K2CaZnF6 (Fm-3m)

This crystal was derived from Rb2CaCdF6 (Fm-3m) by replacing Cd by Zn, then replacing Rb by K.

r2SCAN: meta-GGA DFT, gave the structure
HSE06: hybrid DFT, relaxed for itself
PBEsol: plane-wave DFT, relaxed for itself
DD-r2SCANH+SOC: dielectric-dependent hybrid DFT, at the r2SCAN geometry

Computing times, on virtual CPUs of a shared Intel Xeon server
Method | k-points | One run
r2SCAN | 6×6×6 | 40 s on 1 CPU
PBEsol | 6×6×6 | 26 s on 1 CPU
DD-r2SCANH+SOC | 3×3×3 | 2.9 min on 2 CPUs
HSE06 | 3×3×3 | 40 s on 1 CPU
One run is the wall time to compute the 10-atom cell from scratch, at fixed geometry with those k-points, plus any analysis of its bands, orbitals and charges, which differs between methods. One run of DD-r2SCANH+SOC leaves out the run for its permittivity. Semilocal runs correct the energies, forces and stresses of HSE06 for a coarse k-mesh, and a single run's time leaves them out.

A machine-learned potential finds that this structure, once disturbed, distorts and gains at least 5 meV per atom. DD-r2SCANH is a dielectric-dependent global hybrid on r2SCAN, whose share of exact exchange is 1/ε∞. By the cell's electronic permittivity in r2SCAN, 1/ε∞ is 47.4%. The HSE06 k-mesh is coarse, which can put its gap about 0.05 eV off.

Cubic, Fm-3m (No. 225), with a = 8.447 Å
F 24e (0, 0, 0.261)
Ca 4a (0, 0, 0)
K 8c (1/4, 1/4, 1/4)
Zn 4b (0, 0, 1/2)

Ca has 6 F at 2.20 Å; Zn has 6 F at 2.02 Å.

Property | Method and value
Band gap (eV) | r2SCAN gives 6.10, HSE06 gives 7.70, PBEsol gives 5.27, DD-r2SCANH+SOC gives 11.53
Formation energy (eV/atom) | r2SCAN gives −3.265, HSE06 gives −3.131, PBEsol gives −3.000
Volume per atom (Å³) | r2SCAN gives 15.07, HSE06 gives 15.40, PBEsol gives 15.05
Mean static permittivity | r2SCAN gives 12.8, PBEsol gives 17.5
Bulk modulus (GPa) | HSE06 gives 63, PBEsol gives 65
Harmonic-mean electron mass (m_e) | r2SCAN gives 0.537, HSE06 gives 0.533, PBEsol gives 0.531
Long-wavelength refractive index | r2SCAN gives 1.45, PBEsol gives 1.49

In r2SCAN the gap is indirect; the valence edge is mainly F p and Zn d; the conduction edge is mainly K s and F s.

At 0 K, r2SCAN finds it unstable, with imaginary vibration at the zone centre (down to 67i cm⁻¹).